Computed properties of Cd3Hg4S3Se4 (R3m)

Cd3Hg4S3Se4 was built from Mg3Pb4S3Se4 (R3m; itself made from PbSe by substitution) by replacing Mg by Cd, then replacing Pb by Hg.

r2SCAN: meta-GGA DFT (VASP), gave the structure
PBEsol: plane-wave DFT (VASP), relaxed for itself
MACE-MPA-0: machine-learned potential, relaxed for itself

Computing times, on virtual CPUs of a shared Intel Xeon server
Method | k-points | One run
r2SCAN (VASP) | 8×8×8 | 6.2 min on 16 CPUs
PBEsol (VASP) | 8×8×8 | 2.7 min on 8 CPUs
HSE06 (VASP) | 5×5×5 | 3.2 h on 16 CPUs
MACE-MPA-0 | n/a | under 1 s on 1 CPU
One run is the wall time to compute the 14-atom cell from scratch, at fixed geometry with those k-points, plus any analysis of its bands, orbitals and charges, which differs between methods.

A machine-learned potential finds that this structure, once disturbed, distorts and gains at least 96 meV per atom. The formation energy's elemental references include the S8 molecule. The density of states is a broadened average over interpolated bands, and can be 20% or more from the value at the Fermi level itself.

The crystal is trigonal (R3m). Its primitive cell in extended XYZ format, in Å:
14
Lattice="-1.9856 0 -3.4392 -1.9856 0 3.4392 1.9856 22.9121 1.1464" pbc="T T T"
Cd -1.986 22.82 1.146
Cd -1.986 12.908 1.146
Cd 0 9.823 0
S 0 21.335 2.293
S -1.986 11.397 -1.146
S -1.986 8.335 1.146
Se -1.986 18.013 1.146
Se 0 14.589 0
Se 0 5.016 0
Se -1.986 1.593 -1.146
Hg 0 19.697 0
Hg 0 16.303 2.293
Hg -1.986 6.704 -1.146
Hg -1.986 3.307 1.146

Formation energy (eV/atom): r2SCAN gives −0.321, PBEsol gives −0.252, MACE-MPA-0 gives −0.223
Volume per atom (Å³): r2SCAN gives 22.35, PBEsol gives 21.61, MACE-MPA-0 gives 23.08
Density of states within 0.4 eV of E_F (states/eV per atom): r2SCAN gives 0.33, PBEsol gives 0.34

It has no band gap in r2SCAN. With 11×11×11 k-points in place of 8×8×8, r2SCAN gives a density of states within 0.4 eV of E_F of 0.37 states/eV per atom.

At 0 K, MACE-MPA-0 finds it unstable, with imaginary vibration at the zone centre (down to 74i cm⁻¹).